Relaxed structures: RbTcO4

Films of RbTcO4 with (001) faces were cut to different thicknesses. Each has the bulk's composition, and bare surfaces. The in-plane lattice was held at the bulk's, and all atoms relaxed.

RbTcO4 (I41/a), relaxed in PBE (SIESTA):
{"group": "I4_1/a", "origin": 2, "cell": {"a": 5.901, "c": 13.698}, "sites": [["O", "16f", 0.1012, 0.0305, 0.6974], ["Rb", "4a", 0, 0.25, 0.125], ["Tc", "4b", 0, 0.25, 0.625]]}

The (001) surface of RbTcO4 (I41/a), 6.5 Å film, relaxed in PBEsol (VASP):
12
Lattice="5.8211 0 0 0 5.8211 0 0 0 18.2307" pbc="T T F"
O 4.627 2.201 6.57
O 1.194 3.62 6.57
Rb 2.911 0 7.466
Tc 0 2.911 7.56
O 0.724 1.675 8.515
O 5.097 4.146 8.515
O 3.635 1.675 9.715
O 2.186 4.146 9.715
Tc 2.911 2.911 10.671
Rb 0 0 10.765
O 1.717 2.201 11.661
O 4.104 3.62 11.661

The (001) surface of RbTcO4 (I41/a), 6.5 Å film, relaxed in PBE (SIESTA):
12
Lattice="5.9011 0 0 0 5.9011 0 0 0 18.2307" pbc="T T F"
O 4.663 2.271 6.488
O 1.238 3.63 6.488
Rb 2.951 0 7.414
Tc 0 2.951 7.489
O 0.691 1.675 8.46
O 5.21 4.226 8.46
O 3.642 1.675 9.771
O 2.26 4.226 9.771
Tc 2.951 2.951 10.741
Rb 0 0 10.817
O 1.713 2.271 11.743
O 4.188 3.63 11.743

The (001) surface of RbTcO4 (I41/a), 9.8 Å film, relaxed in PBEsol (VASP):
18
Lattice="5.8211 0 0 0 5.8211 0 0 0 21.5043" pbc="T T F"
O 4.622 2.201 6.541
O 1.199 3.621 6.541
Rb 2.911 0 7.482
Tc 0 2.911 7.525
O 0.717 1.679 8.487
O 5.104 4.143 8.487
O 3.565 1.666 9.774
O 2.256 4.155 9.774
Rb 0 0 10.752
Tc 2.911 2.911 10.752
O 1.666 2.256 11.73
O 4.155 3.565 11.73
O 4.143 0.717 13.017
O 1.679 5.104 13.017
Tc 2.911 0 13.979
Rb 0 2.911 14.022
O 2.201 1.199 14.964
O 3.621 4.622 14.964

The (001) surface of RbTcO4 (I41/a), 9.8 Å film, relaxed in PBE (SIESTA):
18
Lattice="5.9011 0 0 0 5.9011 0 0 0 21.5043" pbc="T T F"
O 4.655 2.277 6.398
O 1.246 3.624 6.398
Rb 2.951 0 7.36
Tc 0 2.951 7.394
O 0.679 1.674 8.371
O 5.222 4.227 8.371
O 3.567 1.663 9.761
O 2.334 4.238 9.761
Rb 0 0 10.752
Tc 2.951 2.951 10.752
O 1.663 2.334 11.743
O 4.238 3.567 11.743
O 4.227 0.679 13.133
O 1.674 5.222 13.133
Tc 2.951 0 14.11
Rb 0 2.951 14.145
O 2.277 1.246 15.107
O 3.624 4.655 15.107

The (001) surface of RbTcO4 (I41/a), 13.1 Å film, relaxed in PBEsol (VASP):
24
Lattice="5.8211 0 0 0 5.8211 0 0 0 24.7779" pbc="T T F"
O 4.625 2.198 6.552
O 1.196 3.623 6.552
Rb 2.911 0 7.471
Tc 0 2.911 7.537
O 0.721 1.681 8.499
O 5.1 4.14 8.499
O 3.567 1.661 9.752
O 2.254 4.16 9.752
Tc 2.911 2.911 10.724
Rb 0 0 10.764
O 1.669 2.261 11.708
O 4.152 3.56 11.708
O 4.152 0.649 13.07
O 1.669 5.172 13.07
Rb 0 2.911 14.014
Tc 2.911 0 14.054
O 2.254 1.249 15.026
O 3.567 4.572 15.026
O 5.1 1.23 16.279
O 0.721 4.591 16.279
Tc 0 0 17.241
Rb 2.911 2.911 17.307
O 1.196 0.712 18.226
O 4.625 5.109 18.226

The (001) surface of RbTcO4 (I41/a), 13.1 Å film, relaxed in PBE (SIESTA):
24
Lattice="5.9011 0 0 0 5.9011 0 0 0 24.7779" pbc="T T F"
O 4.657 2.276 6.327
O 1.245 3.625 6.327
Rb 2.951 0 7.279
Tc 0 2.951 7.324
O 0.68 1.675 8.301
O 5.221 4.226 8.301
O 3.563 1.657 9.677
O 2.338 4.244 9.677
Rb 0 0 10.689
Tc 2.951 2.951 10.664
O 1.663 2.344 11.66
O 4.238 3.557 11.66
O 4.238 0.606 13.118
O 1.663 5.295 13.118
Tc 2.951 0 14.114
Rb 0 2.951 14.089
O 2.338 1.294 15.101
O 3.563 4.607 15.101
O 5.221 1.276 16.477
O 0.68 4.625 16.477
Tc 0 0 17.454
Rb 2.951 2.951 17.499
O 1.245 0.675 18.451
O 4.657 5.227 18.451
